FeNi2Co2Pt4 (Cm)

FeNi2Co2Pt4 was built from Fe3Co2Pt4 (C2/m) by replacing 66.7% of the Fe by Cu in an ordered pattern, then replacing Cu by Ni.

We optimised the atoms and lattice with plane-wave r2SCAN in VASP, keeping the symmetry. We then ran BEEF-vdW (VASP) on the result. For comparison we relaxed it with PBEsol (Quantum ESPRESSO) and the machine-learned potential PET-OMat-S.

Computing times, on virtual CPUs of a shared Intel Xeon server
Method | k-points | One run
r2SCAN (VASP) | 9×9×4 | not given
PBEsol (Quantum ESPRESSO) | 9×9×4 | 12 min on 16 CPUs
BEEF-vdW (VASP) | 9×9×4 | not given
PET-OMat-S | n/a | under 1 s on 1 CPU
PBEsol+DMFT (w2dynamics) | 10×10×4 | not given
One run is the wall time to compute the 9-atom cell from scratch, at fixed geometry with those k-points, plus any analysis of its bands, orbitals and charges, which differs between methods. DMFT's k-points and times are for primitive cells, which can have fewer atoms, and one run covers its bands and all the iterations of its loop.

r2SCAN tends to overstate a metal's moments. BEEF-vdW is a GGA with nonlocal correlation for dispersion forces, fitted with surface chemistry in mind. The density of states is a broadened average over interpolated bands, and can be 20% or more from the value at the Fermi level itself. The spins were started parallel, and another order may lie lower.

Formation energy (eV/atom): r2SCAN gives −0.184, PBEsol gives −0.110, PET-OMat-S gives −0.123
Spin moment per atom (μB): r2SCAN gives 1.13, PBEsol gives 1.03, BEEF-vdW gives 1.03
Volume per atom (Å³): r2SCAN gives 13.16, PBEsol gives 12.73, PET-OMat-S gives 13.22
Bulk modulus (GPa): PET-OMat-S gives 98
Density of states at E_F (states/eV per atom): r2SCAN gives 0.68, PBEsol gives 1.01, BEEF-vdW gives 1.00

It has no band gap in r2SCAN, and the states at the Fermi level are mainly Ni d, Pt d and Co d. Dynamical mean-field theory (PBEsol+DMFT in w2dynamics; U = 7.3 eV and J = 0.88 eV on Co d; U = 6.6 eV and J = 0.82 eV on Fe d; U = 8.5 eV and J = 0.93 eV on Ni d) describes the paramagnet at 600 K. Such results depend on U and J. The paramagnet is a metal whose carriers scatter off the localised d electrons of Fe, so no mass enhancement is given. It has unscreened d moments of up to 2.7 μB.

At 0 K, PET-OMat-S finds no imaginary vibration in a supercell of 72 atoms.

The crystal is monoclinic (Cm). Its primitive cell in POSCAR format:
FeNi2Co2Pt4
1.0
4.1186 -1.8956 0.0447
4.1186 1.8956 0.0447
-2.3505 0 7.5578
Ni Fe Co Pt
2 1 2 4
Direct
0 0 0.0018
0.3374 0.3374 0.4491
0.6677 0.6677 0.5524
0.3285 0.3285 0.772
0.6699 0.6699 0.2282
0.0096 0.0096 0.3336
0.9909 0.9909 0.6652
0.3328 0.3328 0.111
0.6631 0.6631 0.8867